Crystal record: Zr4SnGe (Imma)

Zr4SnGe was modelled from Zr2Ge (P4/nmm) by replacing 50% of the Ge by Sn in an ordered pattern.

The geometry is from r2SCAN (500 eV cutoff) under symmetry constraints. Values from the hybrid HSE06, PBEsol and the machine-learned potential PET-OMat-S follow a separate relaxation.

Computing times, on virtual CPUs of a shared Intel Xeon server
Method | k-points | One run
r2SCAN | 6×6×6 | 3.1 min on 1 CPU
PBEsol | 6×6×6 | 2.1 min on 1 CPU
r2SCAN+D3(BJ)-ATM+SOC | 6×6×6 | 2.2 min on 4 CPUs
HSE06 | 6×6×6 | 73 s on 12 CPUs
HSE12s | 6×6×6 | 2 min on 12 CPUs
PET-OMat-S | n/a | under 1 s on 1 CPU
One run is the wall time to compute the 12-atom cell from scratch, at fixed geometry with those k-points, plus any analysis of its bands, orbitals and charges, which differs between methods.

HSE06 tends to make a metal's bands too wide and its moments too large, so a GGA is often nearer to measurement. The density of states is a broadened average over interpolated bands, and can be 20% or more from the value at the Fermi level itself.

Method | Formation energy (eV/atom) | Volume per atom (Å³) | Bulk modulus (GPa) | Density of states within 0.4 eV of E_F (states/eV per atom)
r2SCAN | −0.607 | 21.62 | n/a | 0.73
HSE06 | −0.610 | 21.45 | n/a | 0.61
PBEsol | −0.611 | 20.92 | 116 | 0.75
PET-OMat-S | −0.540 | 21.70 | 105 | n/a

It has no band gap in r2SCAN, and the states at the Fermi level are mainly Zr d. It has none in HSE06 or HSE12s either.

At 0 K, r2SCAN finds no imaginary vibration at the zone centre. Its r2SCAN energy of mixing from Zr2Ge and Zr2Sn in the P4/nmm structure is +28 meV/atom.

The crystal is orthorhombic (Imma). Its primitive cell in fractional coordinates:
a, b, c = 5.72, 5.743, 8.876 Å; α, β, γ = 108.88°, 108.8°, 90°
Sn 0.111 0.111 0.7219
Sn 0.889 0.389 0.2781
Ge 0.6133 0.6133 0.7267
Ge 0.3867 0.8867 0.2733
Zr 0 0.9957 0
Zr 0.5 0.5043 0
Zr 0 0.5043 0
Zr 0.5 0.9957 0
Zr 0.9264 0.9264 0.3529
Zr 0.433 0.433 0.366
Zr 0.567 0.067 0.634
Zr 0.0736 0.5736 0.6471